Trigonal Mg2Zn5O7 from first principles

The starting structure is that of ZnO (Fm-3m), with 2/7 of the Zn replaced by Mg in one ordered arrangement.

How was it computed?
The geometry is from r2SCAN (VASP, 520 eV cutoff) under symmetry constraints. Values from PBEsol (VASP) and the machine-learned potential SevenNet-l3i5 follow a separate relaxation.

Computing times, on virtual CPUs of a shared Intel Xeon server
Method | k-points | One run
r2SCAN (VASP) | 10×10×10 | 3.5 min on 16 CPUs
PBEsol (VASP) | 10×10×10 | 2.1 min on 6 CPUs
TPSS (VASP) | 10×10×10 | 16 min on 8 CPUs
TASK (VASP) | 10×10×10 | 5.5 min on 8 CPUs
SCAN0 (VASP) | 4×4×4 | 26 min on 16 CPUs
HSE06 (VASP) | 4×4×4 | 15 min on 16 CPUs
SevenNet-l3i5 | n/a | 1.1 s on 1 CPU
One run is the wall time to compute the 14-atom cell from scratch, at fixed geometry with those k-points, plus any analysis of its bands, orbitals and charges, which differs between methods. Semilocal runs correct the energies, forces and stresses of SCAN0 (VASP) and HSE06 (VASP) for a coarse k-mesh, and a single run's time leaves them out.

What does the calculation predict?
Method | Formation energy (eV/atom) | Bulk modulus (GPa)
r2SCAN | −1.982 | n/a
PBEsol | −1.794 | n/a
SevenNet-l3i5 | −1.700 | 165

What is known of its stability?
At 0 K, SevenNet-l3i5 finds no imaginary vibration in a supercell of 56 atoms.

Where are the atoms?
The crystal is trigonal, R-3m (No. 166, hexagonal axes), with a = 3.010 Å, c = 51.519 Å. Its sites are O 6c (0, 0, 0.3574), 6c (0, 0, 0.0725), 6c (0, 0, 0.2151), 3b (0, 0, 1/2); Mg 6c (0, 0, 0.4287); Zn 6c (0, 0, 0.2852), 3a (0, 0, 0), 6c (0, 0, 0.1426). Mg has 6 O at 2.10 Å; Zn has 6 O at 2.13 to 2.14 Å.